Trigonal KMnVF6 from first principles

The starting structure is a calculated one from the Alexandria database (agm005088396).

We optimised the atoms and lattice with plane-wave HSE06 in VASP, keeping the symmetry. We then ran local-orbital LDA+U (SIESTA; U = 3.5 eV on Mn 3d, U = 3 eV on V 3d) on the result. For comparison we relaxed it with r2SCAN (VASP).

Computing times, on virtual CPUs of a shared Intel Xeon server
Method | k-points | One run
HSE06 (VASP) | 3×3×3 | not given
r2SCAN (VASP) | 5×5×5 | not given
LDA+U (SIESTA) | 5×5×5 | 2.1 min on 2 CPUs
SCAN (VASP) | 5×5×5 | not given
SCAN0 (VASP) | 3×3×3 | not given
PBEsol+DMFT (w2dynamics) | 8×8×8 | not given
One run is the wall time to compute the 9-atom cell from scratch, at fixed geometry with those k-points, plus any analysis of its bands, orbitals and charges, which differs between methods. Semilocal runs correct the energies, forces and stresses of HSE06 (VASP) for a coarse k-mesh, and a single run's time leaves them out. DMFT's k-points and times are for primitive cells, which can have fewer atoms, and one run covers its bands and all the iterations of its loop.

The formation energy's elemental references include antiferromagnetic fcc Mn. The HSE06 k-mesh is coarse, which can put its gap about 0.05 eV off. Bulk KMnVF6 was computed with parallel spins. At its relaxed geometry under PBEsol, one antiparallel start ends within 15 meV per magnetic atom, so the true order is left open.

Property | HSE06 | r2SCAN | LDA+U
Band gap (eV) | 3.57 | 1.00 | 0.00
Formation energy (eV/atom) | −3.169 | −3.135 | n/a
Spin moment per atom (μB) | 0.78 | 0.78 | 0.78
Volume per atom (Å³) | 16.36 | 15.92 | n/a

In HSE06 the conduction edge is mainly V d. SCAN0 typically makes a semiconductor's gap 0.7 eV too wide. The hybrid SCAN0 in the program VASP disagrees on the band gap, giving 5.05 eV. The Bethe-Salpeter method HSE06+BSE in the program VASP has no result, as its attraction between an electron and a hole came out nearly as large as the gap, or larger. Dynamical mean-field theory (PBEsol+DMFT in w2dynamics; U = 6.8 eV and J = 0.76 eV on Mn d; U = 5.8 eV and J = 0.64 eV on V d; a static U of 12 eV on F p) describes the paramagnet at 600 K. Such results depend on U and J, and a gap is typically 0.6 eV off. The paramagnet is an insulator, whose states are 91% V and Mn d just below the gap and 96% just above. It has a gap of about 3.3 eV and unscreened d moments of up to 4.9 μB.

At 0 K, the machine-learned potential CHGNet 0.3.0 finds no imaginary vibration in a supercell of 72 atoms.

The crystal is trigonal (P312). Its primitive cell in POSCAR format:
KMnVF6
1.0
-2.7488 4.7611 0
-2.7488 -4.7611 0
0 0 5.6261
F K V Mn
6 1 1 1
Direct
0.3838 0.0248 0.6906
0.9752 0.3589 0.6906
0.6411 0.6162 0.6906
0.9752 0.6162 0.3094
0.6411 0.0248 0.3094
0.3838 0.3589 0.3094
0 0 0
0.6667 0.3333 0.5
0.3333 0.6667 0.5